Relaxed structures: Hf3Pd4Si4

The amount of Ge in Hf3Pd4Si4 was varied, by putting it in place of one Si atom (next to 6 Hf, 2 Pd and 1 Si) in cells of 55, 22 and 11 atoms. In each cell the atoms and the lattice relaxed.

Hf3Pd4Si4 (Immm), relaxed in OFR2 (VASP):
{"group": "Immm", "cell": {"a": 3.947, "b": 6.725, "c": 12.968}, "sites": [["Hf", "2a", 0, 0, 0], ["Hf", "4j", 0, 0.5, 0.1208], ["Pd", "8l", 0, 0.2958, 0.3261], ["Si", "4h", 0, 0.1869, 0.5], ["Si", "4i", 0, 0, 0.214]]}

Hf3Pd4Si4 (Immm), relaxed in vdW-DF-C09 (SIESTA):
{"group": "Immm", "cell": {"a": 3.962, "b": 6.731, "c": 13.05}, "sites": [["Hf", "2a", 0, 0, 0], ["Hf", "4j", 0, 0.5, 0.121], ["Pd", "8l", 0, 0.2959, 0.326], ["Si", "4h", 0, 0.1872, 0.5], ["Si", "4i", 0, 0, 0.2135]]}

Ge substituting for Si (next to 6 Hf, 2 Pd and 1 Si) in Hf3Pd4Si4 (Immm), 5% Ge, relaxed in r2SCAN (our DFT code):
55
Lattice="-5.9463 -3.3812 -6.5246 5.9463 3.3812 -6.5246 7.928 -6.7618 0" pbc="T T T"
Hf 3.967 -3.375 -11.476
Pd 5.958 -5.389 -10.794
Pd 1.981 -1.379 -10.781
Si 3.963 -6.773 -10.264
Si 0.001 -0.005 -10.254
Si 3.965 -0.005 -10.251
Si 1.98 -3.38 -9.324
Si 5.948 -3.381 -9.323
Pd 3.964 -4.755 -8.874
Pd 3.964 -8.766 -8.798
Pd 0.003 -4.761 -8.791
Pd 7.922 -4.765 -8.79
Pd -0.003 -2.004 -8.789
Pd 3.964 -2.002 -8.788
Pd 7.921 -2.006 -8.78
Pd 3.965 1.997 -8.79
Hf 1.982 -6.768 -8.115
Hf 5.945 -6.77 -8.115
Hf 1.98 -0.001 -8.101
Hf 5.947 0.002 -8.103
Si 3.962 -8.058 -6.525
Si 0 -8.017 -6.525
Si 0.01 -5.5 -6.525
Ge 3.965 -5.461 -6.525
Si 7.92 -5.505 -6.525
Hf -1.978 -3.382 -6.525
Hf 9.907 -3.382 -6.525
Hf 1.963 -3.343 -6.525
Hf 5.966 -3.342 -6.525
Si -0.007 -1.256 -6.525
Si 3.965 -1.263 -6.525
Si 7.935 -1.25 -6.525
Si 3.963 1.256 -6.525
Si 7.927 1.265 -6.525
Hf 1.982 -6.768 -4.934
Hf 5.945 -6.77 -4.934
Hf 1.98 -0.001 -4.948
Hf 5.947 0.002 -4.947
Pd 3.964 -8.766 -4.251
Pd 0.003 -4.761 -4.258
Pd 7.922 -4.765 -4.259
Pd -0.003 -2.004 -4.26
Pd 3.964 -2.002 -4.261
Pd 7.921 -2.006 -4.269
Pd 3.965 1.997 -4.259
Pd 3.964 -4.755 -4.176
Si 1.98 -3.38 -3.725
Si 5.948 -3.381 -3.726
Si 3.963 -6.773 -2.785
Si 0.001 -0.005 -2.796
Si 3.965 -0.005 -2.798
Pd 5.958 -5.389 -2.255
Pd 1.981 -1.379 -2.268
Hf 3.967 -3.375 -1.573
Hf -0.002 0 0

Ge substituting for Si (next to 6 Hf, 2 Pd and 1 Si) in Hf3Pd4Si4 (Immm), 5% Ge, relaxed in PBEsol (our DFT code):
55
Lattice="-5.9215 -3.3599 -6.4949 5.9215 3.3599 -6.4949 7.8952 -6.7194 0" pbc="T T T"
Hf 3.95 -3.354 -11.43
Pd 5.932 -5.357 -10.741
Pd 1.974 -1.369 -10.727
Si 3.947 -6.73 -10.216
Si 0.001 -0.005 -10.204
Si 3.949 -0.005 -10.202
Si 1.971 -3.359 -9.284
Si 5.923 -3.36 -9.283
Pd 3.948 -8.713 -8.762
Pd 0.003 -4.729 -8.755
Pd 3.947 -4.723 -8.831
Pd 7.89 -4.733 -8.754
Pd -0.003 -1.993 -8.752
Pd 3.948 -1.992 -8.752
Pd 3.949 1.987 -8.754
Pd 7.888 -1.996 -8.744
Hf 1.974 -6.725 -8.07
Hf 5.92 -6.727 -8.071
Hf 1.972 0 -8.057
Hf 5.922 0.003 -8.059
Si 0.001 -7.972 -6.495
Si 3.947 -8.014 -6.495
Si 0.01 -5.459 -6.495
Si 7.888 -5.463 -6.495
Ge 3.948 -5.423 -6.495
Hf -1.969 -3.361 -6.495
Hf 9.866 -3.359 -6.495
Hf 1.956 -3.327 -6.495
Hf 5.94 -3.327 -6.495
Si -0.007 -1.253 -6.495
Si 3.949 -1.26 -6.495
Si 7.902 -1.247 -6.495
Si 3.946 1.255 -6.495
Si 7.894 1.266 -6.495
Hf 5.919 3.359 -6.495
Hf 1.974 -6.725 -4.919
Hf 5.92 -6.727 -4.919
Hf 1.972 0 -4.933
Hf 5.922 0.003 -4.931
Pd 3.948 -8.713 -4.228
Pd 0.003 -4.729 -4.235
Pd 3.947 -4.723 -4.159
Pd 7.89 -4.733 -4.236
Pd -0.003 -1.993 -4.238
Pd 3.948 -1.992 -4.238
Pd 7.888 -1.996 -4.246
Pd 3.949 1.987 -4.236
Si 1.971 -3.359 -3.706
Si 5.923 -3.36 -3.707
Si 3.947 -6.73 -2.774
Si 0.001 -0.005 -2.785
Si 3.949 -0.005 -2.788
Pd 1.974 -1.369 -2.262
Pd 5.932 -5.357 -2.249
Hf 3.95 -3.354 -1.559

Ge substituting for Si (next to 6 Hf, 2 Pd and 1 Si) in Hf3Pd4Si4 (Immm), 5% Ge, relaxed in HSE06 (our DFT code):
55
Lattice="-5.9508 -3.3749 -6.5273 5.9508 3.3749 -6.5273 7.934 -6.7493 0" pbc="T T T"
Hf 3.969 -3.37 -11.476
Pd 5.962 -5.378 -10.796
Pd 1.983 -1.377 -10.783
Si 3.966 -6.759 -10.268
Si 0.001 -0.005 -10.257
Si 3.968 -0.005 -10.255
Si 1.981 -3.374 -9.329
Si 5.952 -3.374 -9.328
Pd 3.967 -4.747 -8.875
Pd 3.968 -8.749 -8.804
Pd 0.003 -4.752 -8.797
Pd 7.928 -4.756 -8.796
Pd -0.002 -1.999 -8.795
Pd 3.967 -1.997 -8.794
Pd 7.927 -2.002 -8.786
Pd 3.968 1.993 -8.795
Hf 1.983 -6.755 -8.123
Hf 5.95 -6.758 -8.124
Hf 1.982 0 -8.11
Hf 5.951 0.003 -8.111
Si 0 -8.003 -6.527
Si 3.966 -8.043 -6.527
Si 0.009 -5.489 -6.527
Ge 3.968 -5.455 -6.527
Si 7.926 -5.493 -6.527
Hf -1.98 -3.375 -6.527
Hf 9.914 -3.375 -6.527
Hf 13.883 -3.374 -6.527
Hf 1.967 -3.341 -6.527
Hf 5.968 -3.341 -6.527
Si -0.006 -1.255 -6.527
Si 3.968 -1.26 -6.527
Si 7.94 -1.248 -6.527
Si 3.966 1.255 -6.527
Si 7.934 1.265 -6.527
Hf 1.983 -6.755 -4.931
Hf 5.95 -6.758 -4.931
Hf 1.982 0 -4.944
Hf 5.951 0.003 -4.944
Pd 3.968 -8.749 -4.251
Pd 0.003 -4.752 -4.258
Pd 7.928 -4.756 -4.259
Pd -0.002 -1.999 -4.26
Pd 3.967 -1.997 -4.261
Pd 7.927 -2.002 -4.269
Pd 3.968 1.993 -4.259
Pd 3.967 -4.747 -4.18
Si 1.981 -3.374 -3.726
Si 5.952 -3.374 -3.727
Si 3.966 -6.759 -2.787
Si 0.001 -0.005 -2.797
Si 3.968 -0.005 -2.8
Pd 5.962 -5.378 -2.258
Pd 1.983 -1.377 -2.271
Hf 3.969 -3.37 -1.579

Ge substituting for Si (next to 6 Hf, 2 Pd and 1 Si) in Hf3Pd4Si4 (Immm), 12.5% Ge, relaxed in r2SCAN (our DFT code):
22
Lattice="-1.9844 3.3819 -6.5403 1.9844 -3.3819 -6.5403 -3.9694 -6.7643 0" pbc="T T T"
Pd -1.996 -5.39 -10.816
Pd -1.982 -1.381 -10.727
Si 0.003 -0.008 -10.276
Si -1.988 -3.395 -9.334
Pd -3.972 -4.768 -8.811
Pd 0.011 -2.01 -8.796
Hf -1.988 -6.765 -8.133
Hf -1.981 -0.005 -8.128
Si -3.969 -5.507 -6.54
Ge 0 -5.458 -6.54
Hf -5.93 -3.343 -6.54
Hf -2.009 -3.347 -6.54
Si -3.971 -1.28 -6.54
Si 0.001 -1.259 -6.54
Hf -1.981 -0.005 -4.953
Hf -1.988 -6.765 -4.948
Pd -3.972 -4.768 -4.27
Pd 0.011 -2.01 -4.285
Si -1.988 -3.395 -3.746
Si 0.003 -0.008 -2.804
Pd -1.982 -1.381 -2.354
Pd -1.996 -5.39 -2.265

Ge substituting for Si (next to 6 Hf, 2 Pd and 1 Si) in Hf3Pd4Si4 (Immm), 12.5% Ge, relaxed in PBEsol (our DFT code):
22
Lattice="-1.9755 3.3614 -6.5093 1.9755 -3.3614 -6.5093 -3.9518 -6.7233 0" pbc="T T T"
Pd -1.986 -5.36 -10.762
Pd -1.973 -1.371 -10.678
Si 0.003 -0.008 -10.224
Si -1.979 -3.375 -9.292
Pd -3.954 -4.737 -8.773
Pd 0.01 -2 -8.757
Hf -1.979 -6.723 -8.087
Hf -1.973 -0.004 -8.082
Si -3.951 -5.465 -6.509
Ge 0 -5.42 -6.509
Hf -5.906 -3.328 -6.509
Hf -1.997 -3.332 -6.509
Si -3.953 -1.276 -6.509
Si 0.001 -1.255 -6.509
Hf -1.979 -6.723 -4.932
Hf -1.973 -0.004 -4.936
Pd 0.01 -2 -4.261
Pd -3.954 -4.737 -4.245
Si -1.979 -3.375 -3.726
Si 0.003 -0.008 -2.794
Pd -1.986 -5.36 -2.257
Pd -1.973 -1.371 -2.341

Ge substituting for Si (next to 6 Hf, 2 Pd and 1 Si) in Hf3Pd4Si4 (Immm), 12.5% Ge, relaxed in HSE06 (our DFT code):
22
Lattice="-1.9857 3.3755 -6.5423 1.9857 -3.3755 -6.5423 -3.9723 -6.7514 0" pbc="T T T"
Pd -1.997 -5.379 -10.817
Pd -1.984 -1.378 -10.733
Si 0.003 -0.007 -10.279
Si -1.989 -3.388 -9.339
Pd -3.974 -4.759 -8.815
Pd 0.011 -2.005 -8.801
Hf -1.99 -6.753 -8.14
Hf -1.983 -0.006 -8.135
Si -3.971 -5.496 -6.542
Ge 0.001 -5.451 -6.542
Hf -2.007 -3.345 -6.542
Si -3.974 -1.277 -6.542
Si 0.001 -1.257 -6.542
Hf -1.99 -6.753 -4.945
Hf -1.983 -0.006 -4.949
Pd -3.974 -4.759 -4.269
Pd 0.011 -2.005 -4.284
Si -1.989 -3.388 -3.746
Si 0.003 -0.007 -2.806
Pd -1.984 -1.378 -2.352
Pd -1.997 -5.379 -2.268
Hf -3.951 -6.716 0

Ge substituting for Si (next to 6 Hf, 2 Pd and 1 Si) in Hf3Pd4Si4 (Immm), 25% Ge, relaxed in r2SCAN (our DFT code):
11
Lattice="3.972 0 0 0 6.7767 0 1.986 3.3883 6.5636" pbc="T T T"
Hf 0 0.074 0
Si 1.986 2.107 0
Ge 1.986 4.693 0
Hf 3.972 3.382 1.6
Pd 1.986 1.369 2.258
Pd 1.986 5.386 2.362
Si 3.972 6.756 2.807
Si 1.986 3.368 3.756
Pd 3.972 8.774 4.201
Pd 3.972 4.758 4.306
Hf 1.986 6.77 4.964

Ge substituting for Si (next to 6 Hf, 2 Pd and 1 Si) in Hf3Pd4Si4 (Immm), 25% Ge, relaxed in PBEsol (our DFT code):
11
Lattice="3.9542 0 0 0 6.7343 0 1.9771 3.3671 6.5323" pbc="T T T"
Hf 0 0.065 0
Si 1.977 2.092 0
Ge 1.977 4.671 0
Hf 3.954 3.362 1.585
Pd 1.977 1.359 2.25
Pd 1.977 5.354 2.35
Si 3.954 6.713 2.796
Si 1.977 3.346 3.736
Pd 3.954 8.721 4.182
Pd 3.954 4.726 4.282
Hf 1.977 6.729 4.947

Ge substituting for Si (next to 6 Hf, 2 Pd and 1 Si) in Hf3Pd4Si4 (Immm), 25% Ge, relaxed in OFR2 (VASP):
11
Lattice="3.9544 0 0 0 6.7443 0 1.9772 3.3722 6.5309" pbc="T T T"
Hf 0 0.075 0
Si 1.977 2.096 0
Ge 1.977 4.677 0
Hf 3.954 3.367 1.59
Pd 1.977 1.363 2.248
Pd 1.977 5.357 2.354
Si 3.954 6.722 2.79
Si 1.977 3.35 3.741
Pd 3.954 8.729 4.177
Pd 3.954 4.735 4.283
Hf 1.977 6.739 4.941

Ge substituting for Si (next to 6 Hf, 2 Pd and 1 Si) in Hf3Pd4Si4 (Immm), 25% Ge, relaxed in HSE06 (our DFT code):
11
Lattice="3.9755 0 0 0 6.7626 0 1.9877 3.3813 6.5642" pbc="T T T"
Hf 0 0.067 0
Si 1.988 2.104 0
Ge 1.988 4.679 0
Hf 3.975 3.374 1.604
Pd 1.988 1.368 2.262
Pd 1.988 5.376 2.36
Si 3.975 6.744 2.809
Si 1.988 3.363 3.756
Pd 3.975 8.757 4.204
Pd 3.975 4.75 4.302
Hf 1.988 6.756 4.96

Ge substituting for Si (next to 6 Hf, 2 Pd and 1 Si) in Hf3Pd4Si4 (Immm), 25% Ge, relaxed in HSE12s (our DFT code):
11
Lattice="3.9694 0 0 0 6.7534 0 1.9847 3.3767 6.5673" pbc="T T T"
Hf 0 0.064 0
Si 1.985 2.103 0
Ge 1.985 4.672 0
Hf 3.969 3.369 1.609
Pd 1.985 1.367 2.259
Pd 1.985 5.369 2.357
Si 3.969 6.736 2.814
Si 1.985 3.359 3.754
Pd 3.969 8.746 4.21
Pd 3.969 4.743 4.308
Hf 1.985 6.746 4.958

Ge substituting for Si (next to 6 Hf, 2 Pd and 1 Si) in Hf3Pd4Si4 (Immm), 25% Ge, relaxed in vdW-DF-C09 (SIESTA):
11
Lattice="3.9715 0 0 0 6.75 0 1.9858 3.375 6.5713" pbc="T T T"
Hf 0 0.073 0
Si 1.986 2.098 0
Ge 1.986 4.685 0
Hf 3.972 3.369 1.604
Pd 1.986 1.365 2.264
Pd 1.986 5.361 2.368
Si 3.972 6.727 2.797
Si 1.986 3.352 3.775
Pd 3.972 8.736 4.203
Pd 3.972 4.74 4.307
Hf 1.986 6.744 4.967
